Relaxed structures: MgZnS2

Films of MgZnS2 with (010) faces were cut to different thicknesses. Each has the bulk's composition, and bare surfaces. Indices refer to the conventional cell of the ordered crystal (Pmc21). On the hexagonal axes of the simpler crystal in which Mg and Zn aren't told apart, (010) is of the type {10-10}. The in-plane lattice was held at the bulk's, and all atoms relaxed.

The (010) surface of MgZnS2 (Pmc21), 6.8 Å film, relaxed in HSE06 (VASP):
8
Lattice="6.3746 0 0 0 3.9196 0 0 0 17.4512" pbc="T T F"
S 3.938 0 6.287
Mg 6.137 0 7.093
Zn 3.306 1.96 7.354
S 0.938 1.96 7.766
S 4.125 1.96 9.686
Zn 0.119 1.96 10.097
Mg 2.949 0 10.358
S 0.751 0 11.164

The (010) surface of MgZnS2 (Pmc21), 6.8 Å film, relaxed in PBEsol (VASP):
8
Lattice="6.339 0 0 0 3.8894 0 0 0 17.4512" pbc="T T F"
S 3.909 0 6.263
Mg 6.048 0 7.241
Zn 3.304 1.945 7.333
S 0.978 1.945 7.828
S 4.147 1.945 9.624
Zn 0.135 1.945 10.118
Mg 2.878 0 10.21
S 0.739 0 11.188

The (010) surface of MgZnS2 (Pmc21), 6.8 Å film, relaxed in r2SCAN (VASP):
8
Lattice="6.3596 0 0 0 3.9028 0 0 0 17.4512" pbc="T T F"
S 3.917 0 6.3
Mg 6.121 0 7.095
Zn 3.301 1.951 7.371
S 0.946 1.951 7.768
S 4.126 1.951 9.683
Zn 0.121 1.951 10.08
Mg 2.941 0 10.356
S 0.738 0 11.151

The (010) surface of MgZnS2 (Pmc21), 13.5 Å film, relaxed in HSE06 (VASP):
16
Lattice="6.3746 0 0 0 3.9196 0 0 0 24.2248" pbc="T T F"
S 3.851 0 6.309
Mg 6.085 0 6.971
Zn 3.272 1.96 7.428
S 0.871 1.96 7.672
S 4.075 1.96 9.72
Zn 0.048 1.96 9.899
Mg 3.26 0 10.895
S 0.8 0 10.98
S 3.988 0 13.245
Mg 0.073 0 13.33
Zn 3.236 1.96 14.326
S 0.887 1.96 14.505
S 4.059 1.96 16.553
Zn 0.085 1.96 16.797
Mg 2.898 0 17.254
S 0.663 0 17.916

The (010) surface of MgZnS2 (Pmc21), 13.5 Å film, relaxed in PBEsol (VASP):
16
Lattice="6.339 0 0 0 3.8894 0 0 0 24.2248" pbc="T T F"
S 3.799 0 6.32
Mg 6.013 0 7.07
Zn 3.255 1.945 7.445
S 0.892 1.945 7.727
S 4.077 1.945 9.699
Zn 0.062 1.945 9.917
Mg 3.249 0 10.885
S 0.792 0 10.99
S 3.962 0 13.235
Mg 0.079 0 13.34
Zn 3.231 1.945 14.308
S 0.908 1.945 14.526
S 4.062 1.945 16.498
Zn 0.085 1.945 16.78
Mg 2.843 0 17.155
S 0.63 0 17.905

The (010) surface of MgZnS2 (Pmc21), 13.5 Å film, relaxed in r2SCAN (VASP):
16
Lattice="6.3596 0 0 0 3.9028 0 0 0 24.2248" pbc="T T F"
S 3.835 0 6.333
Mg 6.072 0 6.998
Zn 3.267 1.951 7.45
S 0.882 1.951 7.7
S 4.07 1.951 9.725
Zn 0.044 1.951 9.912
Mg 3.247 0 10.897
S 0.793 0 10.982
S 3.972 0 13.243
Mg 0.067 0 13.328
Zn 3.224 1.951 14.313
S 0.89 1.951 14.5
S 4.061 1.951 16.524
Zn 0.087 1.951 16.775
Mg 2.892 0 17.227
S 0.656 0 17.892

The (010) surface of MgZnS2 (Pmc21), 20.3 Å film, relaxed in HSE06 (VASP):
24
Lattice="6.3746 0 0 0 3.9196 0 0 0 30.9984" pbc="T T F"
S 3.828 0 6.293
Mg 6.065 0 6.944
Zn 3.252 1.96 7.414
S 0.849 1.96 7.641
S 4.052 1.96 9.707
Zn 0.027 1.96 9.868
S 0.784 0 10.943
Mg 3.246 0 10.892
S 3.962 0 13.245
Mg 0.037 0 13.278
S 0.874 1.96 14.439
Zn 3.231 1.96 14.36
Zn 0.044 1.96 16.639
S 4.062 1.96 16.559
Mg 3.225 0 17.721
S 0.774 0 17.753
Mg 0.059 0 20.106
S 3.971 0 20.056
Zn 3.214 1.96 21.131
S 0.865 1.96 21.291
S 4.037 1.96 23.358
Zn 0.064 1.96 23.585
Mg 2.877 0 24.055
S 0.641 0 24.706

The (010) surface of MgZnS2 (Pmc21), 20.3 Å film, relaxed in PBEsol (VASP):
24
Lattice="6.339 0 0 0 3.8894 0 0 0 30.9984" pbc="T T F"
S 3.771 0 6.322
Mg 5.989 0 7.053
Zn 3.23 1.945 7.449
S 0.866 1.945 7.708
S 4.052 1.945 9.704
Zn 0.038 1.945 9.896
Mg 3.235 0 10.904
S 0.774 0 10.965
Mg 0.041 0 13.301
S 3.931 0 13.261
Zn 3.219 1.945 14.363
S 0.892 1.945 14.47
S 4.062 1.945 16.528
Zn 0.05 1.945 16.635
S 0.762 0 17.737
Mg 3.21 0 17.697
S 3.943 0 20.033
Mg 0.065 0 20.095
Zn 3.208 1.945 21.102
S 0.882 1.945 21.294
S 4.036 1.945 23.29
Zn 0.06 1.945 23.549
Mg 2.82 0 23.945
S 0.601 0 24.677

The (010) surface of MgZnS2 (Pmc21), 20.3 Å film, relaxed in r2SCAN (VASP):
24
Lattice="6.3596 0 0 0 3.9028 0 0 0 30.9984" pbc="T T F"
S 3.819 0 6.319
Mg 6.057 0 6.973
Zn 3.252 1.951 7.439
S 0.865 1.951 7.675
S 4.049 1.951 9.717
Zn 0.023 1.951 9.881
Mg 3.232 0 10.901
S 0.775 0 10.955
Mg 0.03 0 13.288
S 3.943 0 13.253
Zn 3.216 1.951 14.36
S 0.874 1.951 14.454
S 4.053 1.951 16.545
Zn 0.036 1.951 16.638
S 0.763 0 17.745
Mg 3.21 0 17.71
S 3.955 0 20.044
Mg 0.053 0 20.097
Zn 3.203 1.951 21.117
S 0.87 1.951 21.282
S 4.045 1.951 23.323
Zn 0.072 1.951 23.559
Mg 2.878 0 24.026
S 0.639 0 24.68
